Relaxed structures: CuBi2

Films of CuBi2 with (101) faces were cut to different thicknesses. Each has the bulk's composition, and bare surfaces. The in-plane lattice was held at the bulk's, and all atoms relaxed.

The (101) surface of CuBi2 (I4/mcm), 4.4 Å film, relaxed in PBEsol (VASP):
6
Lattice="5.7196 -0.0245 0 -1.3782 5.5512 0 0 0 15.9322" pbc="T T F"
Bi 1.923 0.933 6.445
Bi 3.302 4.932 7.111
Cu 0.373 4.049 7.561
Cu 2.307 2.784 8.371
Bi 5.097 1.876 8.821
Bi 2.134 0.348 9.488

The (101) surface of CuBi2 (I4/mcm), 6.6 Å film, relaxed in PBEsol (VASP):
9
Lattice="5.7196 -0.0245 0 -1.3782 5.5512 0 0 0 18.125" pbc="T T F"
Bi 1.992 1.505 6.731
Bi 3.283 4.564 6.986
Cu 0.564 4.219 7.366
Bi 4.885 2.027 8.307
Cu 2.138 3.034 9.062
Bi 0.509 5.464 9.818
Cu 3.663 1.785 10.759
Bi 3.353 4.508 11.139
Bi 0.687 2.53 11.394

The (101) surface of CuBi2 (I4/mcm), 8.8 Å film, relaxed in PBEsol (VASP):
12
Lattice="5.7196 -0.0245 0 -1.3782 5.5512 0 0 0 20.3178" pbc="T T F"
Bi 1.951 1.483 6.728
Bi 3.571 4.719 7.077
Cu 0.779 4.133 7.347
Bi 4.81 2.061 8.406
Cu 1.952 2.828 9.179
Bi 1.942 0.06 9.672
Bi 3.455 4.638 10.645
Cu 3.445 1.87 11.139
Bi 0.587 2.637 11.912
Cu 4.618 0.565 12.971
Bi 0.447 5.53 13.241
Bi 3.446 3.215 13.59

The (101) surface of CuBi2 (I4/mcm), 11.0 Å film, relaxed in PBEsol (VASP):
15
Lattice="5.7196 -0.0245 0 -1.3782 5.5512 0 0 0 22.5105" pbc="T T F"
Bi 1.975 1.511 6.66
Bi 3.445 4.547 7.116
Cu 0.725 3.963 7.298
Bi 4.832 1.997 8.429
Cu 2.146 2.91 9.174
Bi 1.948 0.035 9.495
Bi 3.481 4.707 10.964
Cu 3.401 1.844 11.255
Bi 0.444 2.625 11.547
Bi 1.987 0.004 13.016
Cu 4.734 0.877 13.336
Bi 3.21 3.27 14.082
Cu -1.005 5.322 15.213
Bi 0.297 2.552 15.395
Bi 3.415 0.38 15.85
